Relaxed structures: Ba2CaB2S6

Films of Ba2CaB2S6 with (100) faces were cut to different thicknesses. Each has the bulk's composition, and bare surfaces. Indices refer to the conventional cell of the ordered crystal (C2/m). The in-plane lattice was held at the bulk's, and all atoms relaxed.

Ba2CaB2S6 (C2/m), relaxed in PBEsol (GPAW):
{"group": "C2/m", "cell": {"a": 11.434, "b": 6.506, "c": 7.912, "beta": 119.27}, "sites": [["B", "4i", 0.0464, 0.5, 0.7477], ["Ba", "4i", 0.209, 0, 0.7075], ["Ca", "2a", 0, 0, 0], ["S", "4i", 0.2263, 0.5, 0.8444], ["S", "8j", 0.046, 0.2597, 0.3021]]}

The (100) surface of Ba2CaB2S6 (C2/m), 5.0 Å film, relaxed in HSE06 (VASP):
11
Lattice="6.5503 0 0 0 8.0666 0 0 0 17.4993" pbc="T T F"
S 0 0.132 6.311
Ba 3.275 0.909 6.847
B 0 7.632 7.996
S 1.597 3.087 8.604
S 4.953 3.087 8.604
Ca 3.275 5.226 8.75
S 1.597 7.365 8.896
S 4.953 7.365 8.896
B 0 2.821 9.503
Ba 3.275 1.477 10.652
S 0 2.254 11.188

The (100) surface of Ba2CaB2S6 (C2/m), 5.0 Å film, relaxed in PBEsol (GPAW):
11
Lattice="6.5057 0 0 0 7.9119 0 0 0 17.4993" pbc="T T F"
S 0 0.194 6.324
Ba 3.253 0.907 6.846
B 0 7.516 8.007
S 1.595 3.016 8.593
S 4.91 3.016 8.593
Ca 3.253 5.126 8.75
S 1.595 7.236 8.906
S 4.91 7.236 8.906
B 0 2.736 9.493
Ba 3.253 1.433 10.653
S 0 2.146 11.175

The (100) surface of Ba2CaB2S6 (C2/m), 5.0 Å film, relaxed in r2SCAN (VASP):
11
Lattice="6.5816 0 0 0 8.0133 0 0 0 17.4993" pbc="T T F"
S 0 0.153 6.307
Ba 3.291 0.914 6.838
B 0 7.589 7.994
S 1.597 3.07 8.602
S 4.984 3.07 8.602
Ca 3.291 5.192 8.75
S 1.597 7.313 8.898
S 4.984 7.313 8.898
B 0 2.794 9.505
Ba 3.291 1.456 10.662
S 0 2.217 11.192

The (100) surface of Ba2CaB2S6 (C2/m), 9.9 Å film, relaxed in HSE06 (VASP):
22
Lattice="6.5503 0 0 0 8.0666 0 0 0 22.4731" pbc="T T F"
S 0 7.94 6.37
Ba 3.275 0.728 6.888
B 0 7.522 8.086
S 1.598 3.048 8.234
S 4.952 3.048 8.234
Ca 3.275 5.127 8.907
B 0 2.947 9.08
S 1.559 7.315 9.063
S 4.991 7.315 9.063
Ba 3.275 1.655 10.832
S 0 2.729 10.889
S 3.275 4.883 11.584
Ba 0 5.957 11.641
S 1.716 0.297 13.41
S 4.834 0.297 13.41
B 3.275 4.665 13.393
Ca 0 2.485 13.566
S 1.677 4.564 14.239
S 4.873 4.564 14.239
B 3.275 0.091 14.388
Ba 0 6.884 15.585
S 3.275 7.738 16.103

The (100) surface of Ba2CaB2S6 (C2/m), 9.9 Å film, relaxed in PBEsol (GPAW):
22
Lattice="6.5057 0 0 0 7.9119 0 0 0 22.4731" pbc="T T F"
S 0 7.876 6.402
Ba 3.253 0.748 6.906
B 0 7.449 8.122
S 1.601 3.024 8.254
S 4.905 3.024 8.254
Ca 3.253 5.075 8.932
B 0 2.906 9.096
S 1.56 7.236 9.103
S 4.946 7.236 9.103
Ba 3.253 1.63 10.843
S 0 2.639 10.904
S 3.253 4.827 11.569
Ba 0 5.836 11.63
S 1.693 0.231 13.37
S 4.812 0.231 13.37
B 3.253 4.561 13.377
Ca 0 2.391 13.541
S 1.652 4.442 14.219
S 4.854 4.442 14.219
B 3.253 0.017 14.351
Ba 0 6.718 15.567
S 3.253 7.502 16.071

The (100) surface of Ba2CaB2S6 (C2/m), 9.9 Å film, relaxed in r2SCAN (VASP):
22
Lattice="6.5816 0 0 0 8.0133 0 0 0 22.4731" pbc="T T F"
S 0 7.941 6.366
Ba 3.291 0.772 6.873
B 0 7.52 8.086
S 1.599 3.078 8.234
S 4.982 3.078 8.234
Ca 3.291 5.136 8.914
B 0 2.953 9.08
S 1.563 7.309 9.067
S 5.018 7.309 9.067
Ba 3.291 1.646 10.844
S 0 2.678 10.888
S 3.291 4.884 11.585
Ba 0 5.916 11.629
S 1.728 0.253 13.406
S 4.854 0.253 13.406
B 3.291 4.609 13.393
Ca 0 2.426 13.559
S 1.692 4.484 14.239
S 4.89 4.484 14.239
B 3.291 0.042 14.387
Ba 0 6.79 15.6
S 3.291 7.634 16.107

The (100) surface of Ba2CaB2S6 (C2/m), 14.9 Å film, relaxed in HSE06 (VASP):
33
Lattice="6.5503 0 0 0 8.0666 0 0 0 27.4468" pbc="T T F"
S 0 7.984 6.317
Ba 3.275 0.762 6.857
B 0 7.539 8.027
S 1.59 3.054 8.255
S 4.96 3.054 8.255
Ca 3.275 5.145 8.839
S 1.556 7.32 9.005
S 4.994 7.32 9.005
B 0 2.954 9.125
Ba 3.275 1.681 10.775
S 0 2.75 10.935
S 3.275 4.922 11.526
Ba 0 5.945 11.594
S 1.709 0.226 13.234
S 4.842 0.226 13.234
B 3.275 4.672 13.312
Ca 0 2.386 13.723
B 3.275 0.1 14.135
S 1.709 4.546 14.212
S 4.842 4.546 14.212
Ba 0 6.894 15.852
S 3.275 7.917 15.92
S 0 2.022 16.512
Ba 3.275 3.091 16.672
B 0 1.818 18.321
S 1.556 5.518 18.442
S 4.994 5.518 18.442
Ca 3.275 7.693 18.608
S 1.59 1.718 19.192
S 4.96 1.718 19.192
B 0 5.3 19.419
Ba 3.275 4.01 20.59
S 0 4.854 21.129

The (100) surface of Ba2CaB2S6 (C2/m), 14.9 Å film, relaxed in PBEsol (GPAW):
33
Lattice="6.5057 0 0 0 7.9119 0 0 0 27.4468" pbc="T T F"
S 0 0.006 6.373
Ba 3.253 0.786 6.898
B 0 7.467 8.088
S 1.592 3.029 8.298
S 4.914 3.029 8.298
Ca 3.253 5.094 8.877
S 1.557 7.243 9.069
S 4.949 7.243 9.069
B 0 2.912 9.167
Ba 3.253 1.659 10.814
S 0 2.659 10.976
S 3.253 4.863 11.522
Ba 0 5.833 11.601
S 1.68 0.199 13.235
S 4.825 0.199 13.235
B 3.253 4.608 13.314
Ca 0 2.34 13.723
B 3.253 0.072 14.133
S 1.68 4.481 14.211
S 4.825 4.481 14.211
Ba 0 6.76 15.846
S 3.253 7.729 15.925
S 0 2.021 16.47
Ba 3.253 3.021 16.633
B 0 1.768 18.279
S 1.557 5.349 18.377
S 4.949 5.349 18.377
Ca 3.253 7.498 18.57
S 1.592 1.651 19.149
S 4.914 1.651 19.149
B 0 5.125 19.359
Ba 3.253 3.894 20.549
S 0 4.674 21.074

The (100) surface of Ba2CaB2S6 (C2/m), 14.9 Å film, relaxed in r2SCAN (VASP):
33
Lattice="6.5816 0 0 0 8.0133 0 0 0 27.4468" pbc="T T F"
S 0 7.987 6.309
Ba 3.291 0.814 6.837
B 0 7.545 8.024
S 1.591 3.089 8.254
S 4.991 3.089 8.254
Ca 3.291 5.163 8.836
S 1.561 7.324 9.005
S 5.021 7.324 9.005
B 0 2.967 9.127
Ba 3.291 1.685 10.783
S 0 2.711 10.937
S 3.291 4.931 11.516
Ba 0 5.923 11.579
S 1.72 0.223 13.243
S 4.862 0.223 13.243
B 3.291 4.656 13.304
Ca 0 2.37 13.723
B 3.291 0.084 14.143
S 1.72 4.518 14.203
S 4.862 4.518 14.203
Ba 0 6.831 15.868
S 3.291 7.823 15.931
S 0 2.029 16.51
Ba 3.291 3.056 16.663
B 0 1.773 18.32
S 1.561 5.429 18.442
S 5.021 5.429 18.442
Ca 3.291 7.591 18.611
S 1.591 1.651 19.193
S 4.991 1.651 19.193
B 0 5.208 19.423
Ba 3.291 3.926 20.609
S 0 4.767 21.138
